Crystal record: Li3F2Cl (P-3m1)

This crystal was built from Cs3F2Cl (P-3m1) by replacing Cs by Li.

How was it computed?
HSE06: hybrid DFT (VASP), gave the structure
r2SCAN: meta-GGA DFT (VASP), relaxed for itself
PET-MAD-S 1.6: machine-learned potential, relaxed for itself
MS1: meta-GGA DFT (VASP), relaxed for itself

Computing times, on virtual CPUs of a shared Intel Xeon server
Method | k-points | One run
HSE06 (VASP) | 8×8×3 | not given
r2SCAN (VASP) | 9×9×3 | not given
r2SCAN (Quantum ESPRESSO) | 9×9×3 | 2.5 min on 1 CPU
MS1 (VASP) | 9×9×3 | not given
B3LYP (Quantum ESPRESSO) | 5×5×2 | 2.3 min on 4 CPUs
HSE06+BSE (VASP) | 9×9×3 | not given
PET-MAD-S 1.6 | n/a | under 1 s on 1 CPU
One run is the wall time to compute the 6-atom cell from scratch, at fixed geometry with those k-points, plus any analysis of its bands, orbitals and charges, which differs between methods. Semilocal runs correct the energies, forces and stresses of HSE06 (VASP) for a coarse k-mesh, and a single run's time leaves them out. The time of a method with +BSE in its name includes its semilocal bands and screening, but not the run whose gap it borrows.

MS1 is a meta-GGA “made simple”, with one fitted parameter. MS1 typically makes a semiconductor's gap 0.6 eV too narrow.

Where are the atoms?
data_Li3F2Cl
_symmetry_space_group_name_H-M 'P-3m1'
_symmetry_Int_Tables_number 164
_cell_length_a 3.153
_cell_length_b 3.153
_cell_length_c 7.584
_cell_angle_alpha 90
_cell_angle_beta 90
_cell_angle_gamma 120
loop_
_atom_site_label
_atom_site_fract_x
_atom_site_fract_y
_atom_site_fract_z
F1 0.6667 0.3333 0.1458
Cl1 0 0 0.5
Li1 0 0 0
Li2 0.3333 0.6667 0.2935

What does the calculation predict?
Band gap (eV): HSE06 gives 6.13, r2SCAN gives 5.55, MS1 gives 5.52
Formation energy (eV/atom): HSE06 gives −2.569, r2SCAN gives −2.708, PET-MAD-S 1.6 gives −2.694, MS1 gives −2.498
Volume per atom (Å³): HSE06 gives 10.88, r2SCAN gives 10.66, PET-MAD-S 1.6 gives 10.88, MS1 gives 10.88
Bulk modulus (GPa): PET-MAD-S 1.6 gives 53
Harmonic-mean electron mass (m_e): r2SCAN gives 0.767, MS1 gives 0.782
Shear modulus (GPa): PET-MAD-S 1.6 gives 27
Debye temperature from elasticity (K): PET-MAD-S 1.6 gives 498
Highest TO phonon at Γ (cm⁻¹): PET-MAD-S 1.6 gives 508

In HSE06 the gap is direct; the valence edge is mainly Cl p; the conduction edge is mainly Li s and F s. Excitons were added by the Bethe-Salpeter equation (HSE06+BSE, in VASP), on PBEsol bands moved rigidly to the gap of HSE06. The equation's k-mesh and limited bands can put its refractive index 5% off, or 10% near the absorption edge. HSE06's gap is often 1 to 3 eV too narrow in a wide-gap crystal, and about 1 eV in a thin film, which puts the excitons too low by as much, and an index up to 15% too high. In HSE06+BSE, the mean refractive index at 589 nm is 1.69.

What is known of its stability?
At 0 K, PBEsol in the program VASP finds no imaginary vibration at the zone centre.